EuZn5Ga (P63/mmc)

The starting structure is that of LaNi5Sn (P63/mmc), with La replaced by Eu, Ni replaced by Zn, and Sn replaced by Ga.

Method
VASP relaxed the atoms and the lattice in PBE+U, with PBE PAW potentials (Zn, Ga_d, Eu), a 520 eV cutoff, Gaussian smearing of 0.1 eV, U = 6 eV on Eu f and 6×6×1 k-points along the computed cell's own vectors. The spins are collinear and spin–orbit coupling is left out, so no moment has an orbital part. An atom's moment is the part within a sphere round it, so the atoms' moments needn't add up to the cell's. In a test, a search of spin orders like the one below ended with antiparallel spins for three in four known antiferromagnets, and with parallel ones for seven in eight ferromagnets.

Computing times, on virtual CPUs of a shared Intel Xeon server
Method | k-points | Work | Runs | Total CPU time
PBE+U (VASP) | 6×6×1 | 1 cell of 28 atoms, relaxed | 6 | 22 h
A total includes any relaxation, mostly from another method's geometry, and further runs for band edges, spin states, other properties or references, whose cells and meshes can differ.

The PBE+U formation energy is against the pure elements, each relaxed by the same method, and has no fitted corrections. In a test on known compounds, such values lay typically 0.05 eV per atom from measured enthalpies, and over 0.18 in one case of ten. It doesn't show whether the crystal is stable against other compounds.

Results
Net spin moment of the 28-atom cell: PBE+U gives 28.37 μB
Formation energy: PBE+U gives −0.205 eV/atom
Volume: PBE+U gives 18.30 Å³ per atom

In PBE+U the state given has parallel spins, and no gap or one of under 0.1 eV. Its spins started with sizes of 7 μB on Eu. The crystal was first relaxed from a start with parallel spins, and two other patterns of signs were then tried at that geometry. The first state is the one given. The nearest other had antiparallel spins that don't cancel, with a net moment of 14.13 μB for this cell, and lay within 1 meV per atom of Eu of it, above or below. So small a difference leaves the true order open. The relaxation kept the symmetry of the atoms and their starting spins. Any distortions of under 0.02 Å were then averaged out.

Structure
The crystal is hexagonal, P63/mmc (No. 194), with a = 5.360 Å, c = 20.597 Å. These and the sites are of the conventional cell, and the computed one has 28 atoms.

Element | Site | Position | Spin moment in PBE+U (μB)
Zn | 12k | 0.3297, 0.1648, 0.1430 | 0.00
Zn | 4f | 2/3, 1/3, 0.0381 | 0.00
Zn | 2d | 2/3, 1/3, 1/4 | 0.00
Zn | 2b | 0, 0, 1/4 | 0.00
Ga | 4f | 1/3, 2/3, 0.0878 | 0.00
Eu | 2c | 1/3, 2/3, 1/4 | 6.72
Eu | 2a | 0, 0, 0 | 6.74